Relaxed structures: V

A uniaxial stress strained pure V along [111]. Positive strain is tensile. The atoms and the rest of the lattice relaxed, so that the only stress is the imposed one.

V (Im-3m), relaxed in LDA (GPAW):
{"group": "Im-3m", "cell": {"a": 2.931}, "sites": [["V", "2a", 0, 0, 0]]}

V (Im-3m), relaxed in HISS (our DFT code):
{"group": "Im-3m", "cell": {"a": 2.955}, "sites": [["V", "2a", 0, 0, 0]]}

V (Im-3m), +0.75% uniaxial strain along [111], relaxed in r2SCAN (our DFT code):
{"group": "R-3m", "cell": {"a": 4.205, "c": 2.603}, "sites": [["V", "3a", 0, 0, 0]]}

V (Im-3m), +0.75% uniaxial strain along [111], relaxed in PBEsol (our DFT code):
{"group": "R-3m", "cell": {"a": 4.17, "c": 2.582}, "sites": [["V", "3a", 0, 0, 0]]}

V (Im-3m), +0.75% uniaxial strain along [111], relaxed in LDA (GPAW):
{"group": "R-3m", "cell": {"a": 4.13, "c": 2.557}, "sites": [["V", "3a", 0, 0, 0]]}

V (Im-3m), +0.75% uniaxial strain along [111], relaxed in HSE06 (our DFT code):
{"group": "R-3m", "cell": {"a": 4.178, "c": 2.589}, "sites": [["V", "3a", 0, 0, 0]]}

V (Im-3m), +0.75% uniaxial strain along [111], relaxed in HISS (our DFT code):
{"group": "R-3m", "cell": {"a": 4.156, "c": 2.578}, "sites": [["V", "3a", 0, 0, 0]]}

V (Im-3m), +1.5% uniaxial strain along [111], relaxed in r2SCAN (our DFT code):
{"group": "R-3m", "cell": {"a": 4.19, "c": 2.622}, "sites": [["V", "3a", 0, 0, 0]]}

V (Im-3m), +1.5% uniaxial strain along [111], relaxed in PBEsol (our DFT code):
{"group": "R-3m", "cell": {"a": 4.157, "c": 2.601}, "sites": [["V", "3a", 0, 0, 0]]}

V (Im-3m), +1.5% uniaxial strain along [111], relaxed in LDA (GPAW):
{"group": "R-3m", "cell": {"a": 4.117, "c": 2.576}, "sites": [["V", "3a", 0, 0, 0]]}

V (Im-3m), +1.5% uniaxial strain along [111], relaxed in HSE06 (our DFT code):
{"group": "R-3m", "cell": {"a": 4.162, "c": 2.608}, "sites": [["V", "3a", 0, 0, 0]]}

V (Im-3m), +1.5% uniaxial strain along [111], relaxed in HISS (our DFT code):
{"group": "R-3m", "cell": {"a": 4.138, "c": 2.598}, "sites": [["V", "3a", 0, 0, 0]]}

V (Im-3m), +2.25% uniaxial strain along [111], relaxed in r2SCAN (our DFT code):
{"group": "R-3m", "cell": {"a": 4.176, "c": 2.642}, "sites": [["V", "3a", 0, 0, 0]]}

V (Im-3m), +2.25% uniaxial strain along [111], relaxed in PBEsol (our DFT code):
{"group": "R-3m", "cell": {"a": 4.144, "c": 2.62}, "sites": [["V", "3a", 0, 0, 0]]}

V (Im-3m), +2.25% uniaxial strain along [111], relaxed in LDA (GPAW):
{"group": "R-3m", "cell": {"a": 4.103, "c": 2.595}, "sites": [["V", "3a", 0, 0, 0]]}

V (Im-3m), +2.25% uniaxial strain along [111], relaxed in HSE06 (our DFT code):
{"group": "R-3m", "cell": {"a": 4.147, "c": 2.627}, "sites": [["V", "3a", 0, 0, 0]]}

V (Im-3m), +2.25% uniaxial strain along [111], relaxed in HISS (our DFT code):
{"group": "R-3m", "cell": {"a": 4.122, "c": 2.617}, "sites": [["V", "3a", 0, 0, 0]]}

V (Im-3m), +2.25% uniaxial strain along [111], other dimensions held, relaxed in r2SCAN (our DFT code):
{"group": "R-3m", "cell": {"a": 4.219, "c": 2.642}, "sites": [["V", "3a", 0, 0, 0]]}

V (Im-3m), +2.25% uniaxial strain along [111], other dimensions held, relaxed in PBEsol (our DFT code):
{"group": "R-3m", "cell": {"a": 4.185, "c": 2.62}, "sites": [["V", "3a", 0, 0, 0]]}

V (Im-3m), +2.25% uniaxial strain along [111], other dimensions held, relaxed in LDA (GPAW):
{"group": "R-3m", "cell": {"a": 4.145, "c": 2.595}, "sites": [["V", "3a", 0, 0, 0]]}

V (Im-3m), +2.25% uniaxial strain along [111], other dimensions held, relaxed in HSE06 (our DFT code):
{"group": "R-3m", "cell": {"a": 4.196, "c": 2.627}, "sites": [["V", "3a", 0, 0, 0]]}

V (Im-3m), +2.25% uniaxial strain along [111], other dimensions held, relaxed in HISS (our DFT code):
{"group": "R-3m", "cell": {"a": 4.179, "c": 2.617}, "sites": [["V", "3a", 0, 0, 0]]}
